Relaxed structures: MnNbO4

Films of MnNbO4 with (100) faces were cut to different thicknesses. Each has the bulk's composition, and bare surfaces. The in-plane lattice was held at the bulk's, and all atoms relaxed.

The (100) surface of MnNbO4 (I-4m2), 3.9 Å film, spin-polarized, relaxed in PBE (Quantum ESPRESSO):
12
Lattice="3.9284 0 0 0 9.6213 0 0 0 14.9642" pbc="T T F"
O 1.964 1.66 5.963
O 0 5.685 6.424
O 0 9.118 6.405
Mn 1.964 9.49 6.49
O 1.964 7.711 7.173
Nb 0 7.226 7.294
Nb 1.964 2.416 7.67
O 0 2.901 7.791
O 1.964 0.874 8.54
Mn 0 4.679 8.474
O 1.964 4.307 8.559
O 0 6.471 9.001

The (100) surface of MnNbO4 (I-4m2), 5.9 Å film, spin-polarized, relaxed in PBE (Quantum ESPRESSO):
18
Lattice="3.9284 0 0 0 9.6213 0 0 0 16.9284" pbc="T T F"
O 0 5.959 5.468
O 0 9.224 6.116
Mn 1.964 9.607 6.501
O 1.964 1.783 6.584
Nb 0 7.257 6.597
O 1.964 7.662 6.64
O 1.964 0.2 8.464
Nb 1.964 2.225 8.464
O 0 2.66 8.464
O 1.964 4.309 8.464
Mn 0 4.554 8.464
O 0 6.498 8.464
O 1.964 1.783 10.344
Nb 0 7.257 10.331
O 1.964 7.662 10.289
Mn 1.964 9.607 10.427
O 0 9.224 10.813
O 0 5.959 11.46

The (100) surface of MnNbO4 (I-4m2), 7.9 Å film, spin-polarized, relaxed in PBE (Quantum ESPRESSO):
24
Lattice="3.9284 0 0 0 9.6213 0 0 0 18.8926" pbc="T T F"
O 0 9.193 6.127
O 1.964 1.759 6.26
Mn 1.964 9.538 6.333
O 1.964 7.61 6.453
O 0 5.443 6.585
Nb 0 7.241 6.879
Nb 1.964 2.315 8.043
O 0 2.672 8.154
O 1.964 4.365 8.313
O 1.964 0.442 8.545
Mn 0 4.709 8.466
O 0 7.252 8.669
O 1.964 2.441 10.224
O 0 5.252 10.348
Mn 1.964 9.52 10.427
O 0 9.176 10.58
O 1.964 7.483 10.738
Nb 0 7.126 10.85
Nb 1.964 2.43 12.014
O 1.964 0.633 12.307
O 0 2.799 12.439
Mn 0 4.727 12.559
O 0 6.569 12.632
O 1.964 4.382 12.766
